Relaxed structures: YScO3

In YScO3, a fraction x of the Y atoms was replaced by La. Every composition used one cell of 10 atoms with 2 of these sites, and the atoms and the lattice relaxed.

YScO3 (R3), relaxed in PBEsol (GPAW):
{"group": "R3", "cell": {"a": 5.626, "c": 14.624}, "sites": [["O", "9b", 0.0409, 0.3704, 0.2584], ["O", "9b", 0.0643, 0.6934, 0.0727], ["Sc", "3a", 0, 0, 0.3007], ["Sc", "3a", 0, 0, 0.5008], ["Y", "3a", 0, 0, 0.7101], ["Y", "3a", 0, 0, 0.995]]}
